Hg2SiS4 (I-42m)

The starting structure is a calculated one, made by putting other elements into a structure from the Materials Project or the Crystallography Open Database and relaxing it with the learned potential PET-OMat.

How was it computed?
VASP relaxed the cell in HSE06, with PBE PAW potentials (Si, S, Hg), a 450 eV cutoff, Gaussian smearing of 0.02 eV, 25% exact exchange screened at 0.2 1/Å, and energies, forces and stresses corrected to twice the k-points along each axis by r2SCAN's change. A copy was also relaxed with r2SCAN (VASP).

Computing times, on virtual CPUs of a shared Intel Xeon server
Method | k-points | One run
HSE06 (VASP) | 2×2×2 | 3.6 min on 1 CPU
r2SCAN (VASP) | 6×6×6 | 3.6 min on 1 CPU
r2SCAN+D4 (VASP) | 6×6×6 | 3.7 min on 1 CPU
DD-RSH-CAM (VASP) | 3×3×3 | 95 s on 6 CPUs
One run is the wall time to compute the 7-atom cell from scratch, at fixed geometry with those k-points, plus any analysis of its bands, orbitals and charges, which differs between methods. One run of DD-RSH-CAM (VASP) leaves out the run for its permittivity. Semilocal runs correct the energies, forces and stresses of HSE06 (VASP) for a coarse k-mesh, and a single run's time leaves them out.

Spin-orbit coupling is left out of the properties listed below, though the crystal holds Hg. The formation energy's elemental references include the S8 molecule. The HSE06 k-mesh is coarse, which can put its gap about 0.1 eV off.

What does the calculation predict?
Property | Method and value
Band gap (eV) | HSE06 gives 2.14, r2SCAN gives 1.48
Formation energy (eV/atom) | HSE06 gives −0.450, r2SCAN gives −0.453
Volume per atom (Å³) | HSE06 gives 25.00, r2SCAN gives 24.87
Bulk modulus (GPa) | HSE06 gives 37, r2SCAN gives 37

In HSE06 the gap is indirect; the valence edge is mainly S p. Local-orbital vdW-DF2 in the program SIESTA disagrees on the formation energy, giving −0.655 eV/atom. PBEsol+D3(BJ) in the program Quantum ESPRESSO disagrees on the volume per atom, giving 22.86 Å³.

What is known of its stability?
At 0 K, PBEsol in the program VASP finds no imaginary vibration at the zone centre, though the machine-learned potential MACE-MPA-0 finds it unstable against strain.

Where are the atoms?
data_Hg2SiS4
_symmetry_space_group_name_H-M 'I-42m'
_symmetry_Int_Tables_number 121
_cell_length_a 5.934
_cell_length_b 5.934
_cell_length_c 9.94
_cell_angle_alpha 90
_cell_angle_beta 90
_cell_angle_gamma 90
loop_
_atom_site_label
_atom_site_fract_x
_atom_site_fract_y
_atom_site_fract_z
Si1 0 0 0
S1 0.2787 0.2787 0.3961
Hg1 0 0.5 0.25